Relaxed structures: Sc3AlN4

Films of Sc3AlN4 with (11-20) faces were cut to different thicknesses. Each has the bulk's composition, and bare surfaces. Indices refer to the conventional cell of the ordered crystal (R-3m). On the cubic axes of the simpler crystal in which Al and Sc aren't told apart, (11-20) is of the type {110}. The in-plane lattice was held at the bulk's, and all atoms relaxed.

Sc3AlN4 (R-3m), relaxed in r2SCAN+D3(BJ)-ATM:
{"group": "R-3m", "cell": {"a": 3.103, "c": 30.274}, "sites": [["Al", "3b", 0, 0, 0.5], ["N", "6c", 0, 0, 0.1296], ["N", "6c", 0, 0, 0.3765], ["Sc", "3a", 0, 0, 0], ["Sc", "6c", 0, 0, 0.2469]]}

The (11-20) surface of Sc3AlN4 (R-3m), 4.6 Å film, relaxed in r2SCAN:
24
Lattice="10.2732 0.0022 0 -0.9435 5.3059 0 0 0 16.0968" pbc="T T F"
N 8.835 0.657 6.517
Sc 2.43 1.177 6.501
Sc 6.9 4.131 6.501
N 0.494 4.651 6.517
N 5.826 1.747 6.591
Sc -0.472 2.653 6.553
N 3.504 3.561 6.591
Al 5.137 0.001 6.765
Sc 0 0 8.048
N 3.715 0.727 8.048
Sc 7.352 1.373 8.048
N 0.978 1.979 8.048
Al 4.665 2.654 8.048
N 8.352 3.329 8.048
Sc 1.977 3.935 8.048
N 5.615 4.581 8.048
Al 5.137 0.001 9.332
N 5.826 1.747 9.506
Sc -0.472 2.653 9.543
N 3.504 3.561 9.506
N 8.835 0.657 9.58
Sc 2.43 1.177 9.595
Sc 6.9 4.131 9.595
N 0.494 4.651 9.58

The (11-20) surface of Sc3AlN4 (R-3m), 4.6 Å film, relaxed in PBEsol:
24
Lattice="10.2135 0.0004 0 -0.939 5.2804 0 0 0 16.0968" pbc="T T F"
N 8.778 0.625 6.524
Sc 2.415 1.26 6.52
Sc -0.469 2.64 6.548
Sc 6.86 4.021 6.52
N 0.496 4.656 6.524
N 5.821 1.771 6.585
N 3.454 3.51 6.585
Al 5.107 0 6.758
Sc 0 0 8.048
N 3.704 0.738 8.048
Sc 7.348 1.318 8.048
N 0.974 1.99 8.048
Al 4.637 2.64 8.048
N 8.301 3.291 8.048
Sc 1.927 3.963 8.048
N 5.57 4.543 8.048
Al 5.107 0 9.339
N 5.821 1.771 9.512
Sc -0.469 2.64 9.548
N 3.454 3.51 9.512
N 8.778 0.625 9.573
Sc 2.415 1.26 9.577
Sc 6.86 4.021 9.577
N 0.496 4.656 9.573

The (11-20) surface of Sc3AlN4 (R-3m), 4.6 Å film, relaxed in r2SCAN+D3(BJ)-ATM:
24
Lattice="10.2527 0.0037 0 -0.9408 5.2909 0 0 0 16.0968" pbc="T T F"
N 8.815 0.649 6.516
Sc 2.431 1.196 6.502
Sc 6.881 4.099 6.502
N 0.496 4.646 6.516
N 5.82 1.75 6.589
Sc -0.47 2.645 6.551
N 3.491 3.545 6.589
Al 5.126 0.002 6.765
Sc 0 0 8.048
N 3.714 0.731 8.048
Sc 7.346 1.359 8.048
N 0.976 1.98 8.048
Al 4.656 2.647 8.048
N 8.336 3.315 8.048
Sc 1.966 3.936 8.048
N 5.598 4.564 8.048
Al 5.126 0.002 9.332
N 5.82 1.75 9.508
Sc -0.47 2.645 9.546
N 3.491 3.545 9.508
N 8.815 0.649 9.581
Sc 2.431 1.196 9.594
Sc 6.881 4.099 9.594
N 0.496 4.646 9.581

The (11-20) surface of Sc3AlN4 (R-3m), 6.2 Å film, relaxed in r2SCAN:
32
Lattice="10.2732 0.0022 0 -0.9435 5.3059 0 0 0 17.6451" pbc="T T F"
N 8.832 0.619 6.549
Sc 2.398 1.303 6.515
Sc -0.472 2.653 6.533
Sc 6.931 4.005 6.515
N 0.498 4.689 6.549
N 5.916 1.763 6.588
N 3.414 3.545 6.588
Al 5.137 0.001 6.948
Al 4.665 2.654 7.659
Sc 0 0 7.902
Sc 7.409 1.296 7.938
N 0.957 2.015 7.867
N 8.372 3.294 7.867
Sc 1.921 4.012 7.938
N 3.737 0.809 7.962
N 5.593 4.499 7.962
Sc 2.392 1.359 9.707
N 6.064 1.846 9.684
Sc -0.472 2.653 9.743
N 3.265 3.462 9.684
Sc 6.937 3.949 9.707
N 8.844 0.641 9.779
N 0.486 4.668 9.779
Al 5.137 0.001 9.986
Al 4.665 2.654 10.697
Sc 0 0 11.112
N 3.885 0.892 11.057
Sc 7.403 1.352 11.13
N 0.97 2.036 11.096
N 8.36 3.272 11.096
Sc 1.927 3.956 11.13
N 5.444 4.416 11.057

The (11-20) surface of Sc3AlN4 (R-3m), 6.2 Å film, relaxed in r2SCAN+D3(BJ)-ATM:
32
Lattice="10.2527 0.0037 0 -0.9408 5.2909 0 0 0 17.6451" pbc="T T F"
N 8.812 0.616 6.548
Sc 2.403 1.308 6.521
Sc -0.47 2.645 6.532
Sc 6.909 3.986 6.521
N 0.499 4.678 6.548
N 5.902 1.766 6.595
N 3.409 3.529 6.595
Al 5.126 0.002 6.949
Al 4.656 2.647 7.69
Sc 0 0 7.903
Sc 7.397 1.292 7.94
N 0.956 2.01 7.87
N 8.356 3.285 7.87
Sc 1.914 4.003 7.94
N 3.735 0.803 7.974
N 5.577 4.492 7.974
Sc 2.385 1.357 9.705
N 6.047 1.846 9.671
Sc -0.47 2.645 9.742
N 3.265 3.448 9.671
Sc 6.927 3.937 9.705
N 8.826 0.639 9.775
N 0.486 4.655 9.775
Al 5.126 0.002 9.955
Al 4.656 2.647 10.697
Sc 0 0 11.113
N 3.88 0.884 11.051
Sc 7.379 1.341 11.124
N 0.97 2.033 11.097
N 8.342 3.262 11.097
Sc 1.933 3.954 11.124
N 5.432 4.411 11.051

The (11-20) surface of Sc3AlN4 (R-3m), 7.7 Å film, relaxed in r2SCAN:
40
Lattice="10.2732 0.0022 0 -0.9435 5.3059 0 0 0 19.1935" pbc="T T F"
N 8.787 0.604 6.488
Sc 2.5 1.296 6.525
Sc -0.472 2.653 6.487
Sc 6.83 4.012 6.525
N 0.543 4.704 6.488
N 5.837 1.787 6.643
N 3.493 3.521 6.643
Al 5.137 0.001 6.901
Sc 0 0 7.909
N 0.966 2.007 7.888
N 8.363 3.301 7.888
Sc 7.409 1.324 7.957
Al 4.665 2.654 8.03
Sc 1.921 3.984 7.957
N 3.777 0.711 8.089
N 5.552 4.597 8.089
Al 5.137 0.001 9.597
N 8.878 0.67 9.597
Sc 2.391 1.324 9.597
N 5.924 1.946 9.597
Sc -0.472 2.653 9.597
N 3.406 3.362 9.597
Sc 6.939 3.984 9.597
N 0.452 4.638 9.597
N 3.777 0.711 11.104
N 5.552 4.597 11.104
Sc 7.409 1.324 11.236
Al 4.665 2.654 11.164
Sc 1.921 3.984 11.236
Sc 0 0 11.285
N 0.966 2.007 11.306
N 8.363 3.301 11.306
Al 5.137 0.001 12.293
N 5.837 1.787 12.55
N 3.493 3.521 12.55
N 8.787 0.604 12.705
Sc 2.5 1.296 12.669
Sc -0.472 2.653 12.707
Sc 6.83 4.012 12.669
N 0.543 4.704 12.705

The (11-20) surface of Sc3AlN4 (R-3m), 7.7 Å film, relaxed in PBEsol:
40
Lattice="10.2135 0.0004 0 -0.939 5.2804 0 0 0 19.1935" pbc="T T F"
N 8.738 0.598 6.508
Sc 2.483 1.308 6.542
Sc -0.469 2.64 6.503
Sc 6.791 3.972 6.542
N 0.536 4.682 6.508
N 5.817 1.791 6.641
N 3.458 3.489 6.641
Al 5.107 0 6.891
Sc 0 0 7.924
N 0.959 2.001 7.903
N 8.315 3.28 7.903
Sc 7.374 1.307 7.971
Al 4.637 2.64 8.039
Sc 1.9 3.973 7.971
N 3.75 0.713 8.093
N 5.525 4.568 8.093
Al 5.107 0 9.597
N 8.825 0.66 9.597
Sc 2.37 1.326 9.597
N 5.896 1.932 9.597
Sc -0.469 2.64 9.597
N 3.379 3.349 9.597
Sc 6.905 3.954 9.597
N 0.449 4.62 9.597
N 3.75 0.713 11.1
N 5.525 4.568 11.1
Sc 7.374 1.307 11.223
Al 4.637 2.64 11.154
Sc 1.9 3.973 11.223
Sc 0 0 11.27
N 0.959 2.001 11.291
N 8.315 3.28 11.291
Al 5.107 0 12.303
N 5.817 1.791 12.552
N 3.458 3.489 12.552
N 8.738 0.598 12.686
Sc 2.483 1.308 12.651
Sc -0.469 2.64 12.69
Sc 6.791 3.972 12.651
N 0.536 4.682 12.686

The (11-20) surface of Sc3AlN4 (R-3m), 7.7 Å film, relaxed in r2SCAN+D3(BJ)-ATM:
40
Lattice="10.2527 0.0037 0 -0.9408 5.2909 0 0 0 19.1935" pbc="T T F"
N 8.77 0.604 6.491
Sc 2.499 1.304 6.529
Sc -0.47 2.645 6.489
Sc 6.813 3.991 6.529
N 0.542 4.691 6.491
N 5.829 1.788 6.645
N 3.483 3.507 6.645
Al 5.126 0.002 6.904
Sc 0 0 7.911
N 0.965 2.003 7.894
N 8.346 3.291 7.894
Sc 7.397 1.317 7.963
Al 4.656 2.647 8.038
Sc 1.915 3.978 7.963
N 3.772 0.712 8.093
N 5.54 4.582 8.093
Al 5.126 0.002 9.597
N 8.86 0.667 9.597
Sc 2.383 1.325 9.597
N 5.912 1.939 9.597
Sc -0.47 2.645 9.597
N 3.399 3.355 9.597
Sc 6.929 3.969 9.597
N 0.452 4.627 9.597
N 3.772 0.712 11.1
N 5.54 4.582 11.1
Sc 7.397 1.317 11.231
Al 4.656 2.647 11.155
Sc 1.915 3.978 11.231
Sc 0 0 11.282
N 0.965 2.003 11.299
N 8.346 3.291 11.299
Al 5.126 0.002 12.289
N 5.829 1.788 12.548
N 3.483 3.507 12.548
N 8.77 0.604 12.703
Sc 2.499 1.304 12.664
Sc -0.47 2.645 12.704
Sc 6.813 3.991 12.664
N 0.542 4.691 12.703
